Relaxed structures: Pb4CdSe2Te3

In Pb4CdSe2Te3, every Cd atom was replaced by Mg, Zn or Hg. Each began in the structure of Pb4CdSe2Te3, and the atoms and the lattice relaxed within its symmetry.

Pb4CdSe2Te3 (R3m), relaxed in rev-vdW-DF2 (VASP):
{"group": "R3m", "cell": {"a": 4.446, "c": 54.231}, "sites": [["Cd", "3a", 0, 0, 0.8988], ["Pb", "3a", 0, 0, 0.101], ["Pb", "3a", 0, 0, 0.299], ["Pb", "3a", 0, 0, 0.5065], ["Pb", "3a", 0, 0, 0.6955], ["Se", "3a", 0, 0, 0.2049], ["Se", "3a", 0, 0, 0.9971], ["Te", "3a", 0, 0, 0.3981], ["Te", "3a", 0, 0, 0.5956], ["Te", "3a", 0, 0, 0.8035]]}

Pb4CdSe2Te3 (R3m), relaxed in r2SCAN-L (VASP):
{"group": "R3m", "cell": {"a": 4.466, "c": 54.615}, "sites": [["Cd", "3a", 0, 0, 0.8992], ["Pb", "3a", 0, 0, 0.1011], ["Pb", "3a", 0, 0, 0.299], ["Pb", "3a", 0, 0, 0.5065], ["Pb", "3a", 0, 0, 0.6958], ["Se", "3a", 0, 0, 0.2048], ["Se", "3a", 0, 0, 0.9969], ["Te", "3a", 0, 0, 0.398], ["Te", "3a", 0, 0, 0.5954], ["Te", "3a", 0, 0, 0.8033]]}

Pb4CdSe2Te3 (R3m), relaxed in r2SCAN+rVV10 (our DFT code):
{"group": "R3m", "cell": {"a": 4.427, "c": 54.066}, "sites": [["Cd", "3a", 0, 0, 0.8987], ["Pb", "3a", 0, 0, 0.101], ["Pb", "3a", 0, 0, 0.2989], ["Pb", "3a", 0, 0, 0.5064], ["Pb", "3a", 0, 0, 0.6955], ["Se", "3a", 0, 0, 0.2051], ["Se", "3a", 0, 0, 0.9971], ["Te", "3a", 0, 0, 0.3982], ["Te", "3a", 0, 0, 0.5955], ["Te", "3a", 0, 0, 0.8036]]}

Pb4CdSe2Te3 (R3m), relaxed in HISS (our DFT code):
{"group": "R3m", "cell": {"a": 4.435, "c": 54.267}, "sites": [["Cd", "3a", 0, 0, 0.0999], ["Pb", "3a", 0, 0, 0.3035], ["Pb", "3a", 0, 0, 0.4932], ["Pb", "3a", 0, 0, 0.7004], ["Pb", "3a", 0, 0, 0.8983], ["Se", "3a", 0, 0, 0.0037], ["Se", "3a", 0, 0, 0.7962], ["Te", "3a", 0, 0, 0.1973], ["Te", "3a", 0, 0, 0.4052], ["Te", "3a", 0, 0, 0.6024]]}

Pb4CdSe2Te3 (R3m), relaxed in LDA (CP2K):
{"group": "R3m", "cell": {"a": 4.348, "c": 52.847}, "sites": [["Cd", "3a", 0, 0, 0.8985], ["Pb", "3a", 0, 0, 0.1008], ["Pb", "3a", 0, 0, 0.2992], ["Pb", "3a", 0, 0, 0.5061], ["Pb", "3a", 0, 0, 0.6953], ["Se", "3a", 0, 0, 0.2049], ["Se", "3a", 0, 0, 0.9974], ["Te", "3a", 0, 0, 0.3982], ["Te", "3a", 0, 0, 0.5961], ["Te", "3a", 0, 0, 0.8035]]}

Pb4MgSe2Te3 (R3m), relaxed in r2SCAN (our DFT code):
{"group": "R3m", "cell": {"a": 4.42, "c": 54.79}, "sites": [["Mg", "3a", 0, 0, 0.8976], ["Pb", "3a", 0, 0, 0.1004], ["Pb", "3a", 0, 0, 0.2978], ["Pb", "3a", 0, 0, 0.506], ["Pb", "3a", 0, 0, 0.6948], ["Se", "3a", 0, 0, 0.2072], ["Se", "3a", 0, 0, 0.9976], ["Te", "3a", 0, 0, 0.3988], ["Te", "3a", 0, 0, 0.5954], ["Te", "3a", 0, 0, 0.8044]]}

Pb4MgSe2Te3 (R3m), relaxed in HISS (our DFT code):
{"group": "R3m", "cell": {"a": 4.401, "c": 54.601}, "sites": [["Mg", "3a", 0, 0, 0.8969], ["Pb", "3a", 0, 0, 0.1], ["Pb", "3a", 0, 0, 0.2976], ["Pb", "3a", 0, 0, 0.5055], ["Pb", "3a", 0, 0, 0.6946], ["Se", "3a", 0, 0, 0.2075], ["Se", "3a", 0, 0, 0.9981], ["Te", "3a", 0, 0, 0.3992], ["Te", "3a", 0, 0, 0.596], ["Te", "3a", 0, 0, 0.8046]]}

Pb4ZnSe2Te3 (R3m), unstable to distortion according to a learned potential, relaxed in PBEsol (our DFT code) (doubtful: two programs disagree under PBEsol):
{"group": "R3m", "cell": {"a": 4.347, "c": 53.601}, "sites": [["Pb", "3a", 0, 0, 0.1025], ["Pb", "3a", 0, 0, 0.2979], ["Pb", "3a", 0, 0, 0.5092], ["Pb", "3a", 0, 0, 0.6957], ["Se", "3a", 0, 0, 0.2062], ["Se", "3a", 0, 0, 0.9946], ["Te", "3a", 0, 0, 0.3973], ["Te", "3a", 0, 0, 0.5913], ["Te", "3a", 0, 0, 0.8039], ["Zn", "3a", 0, 0, 0.9014]]}

Pb4ZnSe2Te3 (R3m), unstable to distortion according to a learned potential, relaxed in r2SCAN (our DFT code) (doubtful: two programs disagree under PBEsol):
{"group": "R3m", "cell": {"a": 4.393, "c": 56.291}, "sites": [["Pb", "3a", 0, 0, 0.3022], ["Pb", "3a", 0, 0, 0.4901], ["Pb", "3a", 0, 0, 0.7002], ["Pb", "3a", 0, 0, 0.896], ["Se", "3a", 0, 0, 0.0071], ["Se", "3a", 0, 0, 0.7968], ["Te", "3a", 0, 0, 0.1982], ["Te", "3a", 0, 0, 0.4105], ["Te", "3a", 0, 0, 0.6043], ["Zn", "3a", 0, 0, 0.0946]]}

Pb4ZnSe2Te3 (R3m), unstable to distortion according to a learned potential, relaxed in HISS (our DFT code):
{"group": "R3m", "cell": {"a": 4.373, "c": 56.585}, "sites": [["Pb", "3a", 0, 0, 0.3016], ["Pb", "3a", 0, 0, 0.4901], ["Pb", "3a", 0, 0, 0.6997], ["Pb", "3a", 0, 0, 0.8958], ["Se", "3a", 0, 0, 0.0073], ["Se", "3a", 0, 0, 0.7978], ["Te", "3a", 0, 0, 0.1989], ["Te", "3a", 0, 0, 0.4107], ["Te", "3a", 0, 0, 0.6046], ["Zn", "3a", 0, 0, 0.0936]]}

Pb4HgSe2Te3 (R3m), unstable to distortion according to a learned potential, relaxed in PBEsol (our DFT code):
{"group": "R3m", "cell": {"a": 4.417, "c": 53.385}, "sites": [["Hg", "3a", 0, 0, 0.8996], ["Pb", "3a", 0, 0, 0.1014], ["Pb", "3a", 0, 0, 0.2992], ["Pb", "3a", 0, 0, 0.507], ["Pb", "3a", 0, 0, 0.6957], ["Se", "3a", 0, 0, 0.204], ["Se", "3a", 0, 0, 0.9966], ["Te", "3a", 0, 0, 0.3978], ["Te", "3a", 0, 0, 0.5954], ["Te", "3a", 0, 0, 0.8033]]}

Pb4HgSe2Te3 (R3m), unstable to distortion according to a learned potential, relaxed in r2SCAN (our DFT code):
{"group": "R3m", "cell": {"a": 4.478, "c": 54.77}, "sites": [["Hg", "3a", 0, 0, 0.9021], ["Pb", "3a", 0, 0, 0.1026], ["Pb", "3a", 0, 0, 0.3003], ["Pb", "3a", 0, 0, 0.508], ["Pb", "3a", 0, 0, 0.6971], ["Se", "3a", 0, 0, 0.2023], ["Se", "3a", 0, 0, 0.9951], ["Te", "3a", 0, 0, 0.3966], ["Te", "3a", 0, 0, 0.5943], ["Te", "3a", 0, 0, 0.8018]]}

Pb4HgSe2Te3 (R3m), unstable to distortion according to a learned potential, relaxed in rev-vdW-DF2 (VASP):
{"group": "R3m", "cell": {"a": 4.467, "c": 54.003}, "sites": [["Hg", "3a", 0, 0, 0.8997], ["Pb", "3a", 0, 0, 0.1014], ["Pb", "3a", 0, 0, 0.2994], ["Pb", "3a", 0, 0, 0.5069], ["Pb", "3a", 0, 0, 0.6958], ["Se", "3a", 0, 0, 0.2036], ["Se", "3a", 0, 0, 0.9967], ["Te", "3a", 0, 0, 0.3978], ["Te", "3a", 0, 0, 0.5957], ["Te", "3a", 0, 0, 0.8031]]}

Pb4HgSe2Te3 (R3m), unstable to distortion according to a learned potential, relaxed in r2SCAN-L (VASP):
{"group": "R3m", "cell": {"a": 4.495, "c": 54.782}, "sites": [["Hg", "3a", 0, 0, 0.0987], ["Pb", "3a", 0, 0, 0.3031], ["Pb", "3a", 0, 0, 0.4924], ["Pb", "3a", 0, 0, 0.6997], ["Pb", "3a", 0, 0, 0.8977], ["Se", "3a", 0, 0, 0.0044], ["Se", "3a", 0, 0, 0.7977], ["Te", "3a", 0, 0, 0.198], ["Te", "3a", 0, 0, 0.4051], ["Te", "3a", 0, 0, 0.6032]]}

Pb4HgSe2Te3 (R3m), unstable to distortion according to a learned potential, relaxed in r2SCAN+rVV10 (our DFT code):
{"group": "R3m", "cell": {"a": 4.448, "c": 53.86}, "sites": [["Hg", "3a", 0, 0, 0.0997], ["Pb", "3a", 0, 0, 0.3039], ["Pb", "3a", 0, 0, 0.4927], ["Pb", "3a", 0, 0, 0.7005], ["Pb", "3a", 0, 0, 0.8982], ["Se", "3a", 0, 0, 0.0039], ["Se", "3a", 0, 0, 0.7966], ["Te", "3a", 0, 0, 0.1971], ["Te", "3a", 0, 0, 0.4048], ["Te", "3a", 0, 0, 0.6026]]}

Pb4HgSe2Te3 (R3m), unstable to distortion according to a learned potential, relaxed in HISS (our DFT code):
{"group": "R3m", "cell": {"a": 4.453, "c": 55.287}, "sites": [["Hg", "3a", 0, 0, 0.0961], ["Pb", "3a", 0, 0, 0.3019], ["Pb", "3a", 0, 0, 0.4915], ["Pb", "3a", 0, 0, 0.6989], ["Pb", "3a", 0, 0, 0.8967], ["Se", "3a", 0, 0, 0.0059], ["Se", "3a", 0, 0, 0.7987], ["Te", "3a", 0, 0, 0.199], ["Te", "3a", 0, 0, 0.4071], ["Te", "3a", 0, 0, 0.6041]]}

Pb4HgSe2Te3 (R3m), unstable to distortion according to a learned potential, relaxed in LDA (CP2K):
{"group": "R3m", "cell": {"a": 4.362, "c": 52.616}, "sites": [["Hg", "3a", 0, 0, 0.8991], ["Pb", "3a", 0, 0, 0.1011], ["Pb", "3a", 0, 0, 0.2994], ["Pb", "3a", 0, 0, 0.5066], ["Pb", "3a", 0, 0, 0.6955], ["Se", "3a", 0, 0, 0.2039], ["Se", "3a", 0, 0, 0.997], ["Te", "3a", 0, 0, 0.3979], ["Te", "3a", 0, 0, 0.5961], ["Te", "3a", 0, 0, 0.8032]]}

Pb4ZnSe2Te3 (R3m), held on the lattice of Pb4CdSe2Te3, relaxed in HSE06 (our DFT code):
{"group": "R3m", "cell": {"a": 4.447, "c": 54.322}, "sites": [["Pb", "3a", 0, 0, 0.1036], ["Pb", "3a", 0, 0, 0.2994], ["Pb", "3a", 0, 0, 0.5097], ["Pb", "3a", 0, 0, 0.6973], ["Se", "3a", 0, 0, 0.2037], ["Se", "3a", 0, 0, 0.9933], ["Te", "3a", 0, 0, 0.3962], ["Te", "3a", 0, 0, 0.5901], ["Te", "3a", 0, 0, 0.8023], ["Zn", "3a", 0, 0, 0.9044]]}

Pb4ZnSe2Te3 (R3m), held on the lattice of Pb4CdSe2Te3, relaxed in PBEsol (our DFT code):
{"group": "R3m", "cell": {"a": 4.4, "c": 53.623}, "sites": [["Pb", "3a", 0, 0, 0.3039], ["Pb", "3a", 0, 0, 0.4906], ["Pb", "3a", 0, 0, 0.7016], ["Pb", "3a", 0, 0, 0.8971], ["Se", "3a", 0, 0, 0.0058], ["Se", "3a", 0, 0, 0.7945], ["Te", "3a", 0, 0, 0.1965], ["Te", "3a", 0, 0, 0.4092], ["Te", "3a", 0, 0, 0.6031], ["Zn", "3a", 0, 0, 0.0977]]}

Pb4ZnSe2Te3 (R3m), held on the lattice of Pb4CdSe2Te3, relaxed in r2SCAN (our DFT code):
{"group": "R3m", "cell": {"a": 4.454, "c": 54.461}, "sites": [["Pb", "3a", 0, 0, 0.3028], ["Pb", "3a", 0, 0, 0.4901], ["Pb", "3a", 0, 0, 0.7006], ["Pb", "3a", 0, 0, 0.8964], ["Se", "3a", 0, 0, 0.0068], ["Se", "3a", 0, 0, 0.7962], ["Te", "3a", 0, 0, 0.1977], ["Te", "3a", 0, 0, 0.41], ["Te", "3a", 0, 0, 0.604], ["Zn", "3a", 0, 0, 0.0953]]}

Pb4ZnSe2Te3 (R3m), held on the lattice of Pb4CdSe2Te3, relaxed in HISS (our DFT code):
{"group": "R3m", "cell": {"a": 4.435, "c": 54.181}, "sites": [["Pb", "3a", 0, 0, 0.3024], ["Pb", "3a", 0, 0, 0.4902], ["Pb", "3a", 0, 0, 0.7002], ["Pb", "3a", 0, 0, 0.8962], ["Se", "3a", 0, 0, 0.0069], ["Se", "3a", 0, 0, 0.7969], ["Te", "3a", 0, 0, 0.1981], ["Te", "3a", 0, 0, 0.4101], ["Te", "3a", 0, 0, 0.6041], ["Zn", "3a", 0, 0, 0.0946]]}
